Relaxed structures: GaInO3

Films of GaInO3 with (11-20) faces were cut to different thicknesses. Each has the bulk's composition, and bare surfaces. The in-plane lattice was held at the bulk's, and all atoms relaxed.

The (11-20) surface of GaInO3 (R3c), 5.3 Å film, relaxed in r2SCAN (VASP):
20
Lattice="7.628 -0.0043 0 -0.3568 5.508 0 0 0 17.7759" pbc="T T F"
O 2.538 2.469 6.724
O 4.258 4.809 6.818
O 6.7 0.87 6.874
In 4.532 1.409 7.229
In 0.96 1.28 7.655
Ga 2.768 4.071 7.673
Ga 5.997 4.705 7.808
O 0.299 4.525 8.075
O 2.878 0.442 8.392
O 5.425 2.94 8.414
O 5.604 0.186 9.362
O 2.7 3.196 9.384
O 0.477 1.771 9.701
Ga 6.175 1.951 9.968
Ga 2.947 1.317 10.103
In 0.781 4.034 10.12
In 4.354 4.163 10.546
O 6.522 3.624 10.902
O 4.436 2.055 10.958
O 2.36 5.223 11.052

The (11-20) surface of GaInO3 (R3c), 7.9 Å film, relaxed in r2SCAN (VASP):
30
Lattice="7.628 -0.0043 0 -0.3568 5.508 0 0 0 20.4097" pbc="T T F"
O 6.774 0.725 6.735
O 2.568 2.448 6.739
O 4.066 4.896 6.807
In 4.469 1.441 7.395
In 1.019 1.201 7.52
Ga 2.569 4.122 7.642
Ga 5.879 4.661 7.571
O 0.633 4.477 7.903
O 5.543 2.976 8.344
O 2.925 0.596 8.621
O 5.777 0.089 9.206
O 0.59 1.867 9.513
O 2.791 3.426 9.455
In 0.772 4.04 10.033
Ga 2.615 1.561 10.21
Ga 6.429 1.559 10.199
In 4.586 4.038 10.377
O 4.404 1.865 10.897
O 6.605 3.424 10.955
O 1.963 0.091 11.204
O 6.739 0.594 11.789
O 1.729 2.978 12.065
O 4.447 4.475 12.507
Ga 6.383 4.12 12.767
Ga 2.065 4.664 12.838
In 4.833 1.199 12.89
In 0.655 1.443 13.014
O 0.252 4.898 13.603
O 2.96 0.727 13.675
O 6.382 2.446 13.67

The (11-20) surface of GaInO3 (R3c), 10.5 Å film, relaxed in r2SCAN (VASP):
40
Lattice="7.628 -0.0043 0 -0.3568 5.508 0 0 0 23.0434" pbc="T T F"
O 6.793 0.753 6.674
O 2.542 2.43 6.686
O 4.026 4.958 6.805
In 4.41 1.481 7.416
In 1.01 1.198 7.542
Ga 5.876 4.722 7.5
Ga 2.537 4.104 7.576
O 0.643 4.48 7.889
O 5.529 3.041 8.257
O 2.908 0.64 8.683
O 5.876 0.112 9.205
O 2.797 3.407 9.348
O 0.533 1.834 9.524
In 0.802 3.994 10.025
In 4.619 3.99 10.172
Ga 6.452 1.534 10.304
Ga 2.598 1.551 10.297
O 4.487 1.86 10.856
O 6.614 3.467 11.012
O 1.661 5.48 11.293
O 1.839 2.726 11.75
O 6.792 0.713 12.031
O 4.309 4.614 12.187
Ga 2.42 4.305 12.747
Ga 6.273 4.288 12.739
In 4.798 1.236 12.871
In 0.98 1.24 13.018
O 0.354 4.588 13.52
O 2.975 0.653 13.696
O 5.698 2.866 13.839
O 2.729 3.394 14.361
O 5.707 0.287 14.787
O 0.821 1.726 15.154
Ga 2.716 1.35 15.468
Ga 6.054 1.968 15.543
In 0.832 3.952 15.501
In 4.232 4.235 15.627
O 4.204 2.204 16.238
O 6.615 3.507 16.369
O 2.363 5.184 16.357
